Tetragonal SnHg2MgTe4 from first principles

SnHg2MgTe4 was modelled from CdHg2ZnTe4 (I-4; itself made from HgTe by substitution) by replacing Zn by Mg, then replacing Cd by Sn.

Structure relaxed by HSE06 in our DFT code. Also run on that structure: SCAN (VASP). Relaxed separately: r2SCAN (our DFT code) and the machine-learned potential MACE-MPA-0.

Computing times, on virtual CPUs of a shared AMD EPYC server
Method | k-points | One run
HSE06 (our DFT code) | 3×3×3 | 52 s on 2 CPUs
r2SCAN (our DFT code) | 6×6×6 | 1.8 min on 1 CPU
SCAN (VASP) | 6×6×6 | not given
TASK (VASP) | 6×6×6 | not given
DD-RSH-CAM+SOC (our DFT code) | 3×3×3 | 3.2 min on 6 CPUs
MACE-MPA-0 | n/a | under 1 s on 1 CPU
One run is the wall time to compute the 8-atom cell from scratch, at fixed geometry with those k-points, plus any analysis of its bands, orbitals and charges, which differs between methods. One run of DD-RSH-CAM+SOC (our DFT code) leaves out the run for its permittivity. Semilocal runs correct the energies, forces and stresses of HSE06 (our DFT code) for a coarse k-mesh, and a single run's time leaves them out.

Spin-orbit coupling is left out of the properties listed below, though the crystal holds Hg and Te. The HSE06 k-mesh is coarse, which can put its gap about 0.05 eV off.

Tetragonal, I-4 (No. 82), with a = 6.708 Å, c = 13.372 Å
Mg 2d (1/2, 0, 1/4)
Sn 2b (0, 0, 1/2)
Te 8g (0.237, 0.232, 0.1333)
Hg 2a (0, 0, 0), 2c (0, 1/2, 1/4)

Mg has 4 Te at 2.82 Å; Sn has 4 Te at 3.09 Å; Hg has 4 Te at 2.85 to 2.86 Å.

Property | HSE06 | r2SCAN | MACE-MPA-0 | SCAN
Band gap (eV) | 0.94 | 0.60 | n/a | 0.49
Formation energy (eV/atom) | −0.359 | −0.317 | −0.308 | n/a
Volume per atom (Å³) | 37.61 | 37.66 | 39.38 | n/a
Harmonic-mean electron mass (m_e) | n/a | 0.330 | n/a | n/a
Harmonic-mean hole mass (m_e) | n/a | 0.82 | n/a | n/a
Highest TO phonon at Γ (cm⁻¹) | 225 | 226 | 205 | n/a

In HSE06 the gap is indirect. TASK in the program VASP disagrees on the harmonic-mean electron mass, giving 0.464 m_e.

At 0 K, HSE06 finds no imaginary vibration at the zone centre, though PBEsol in our DFT code finds it unstable against strain.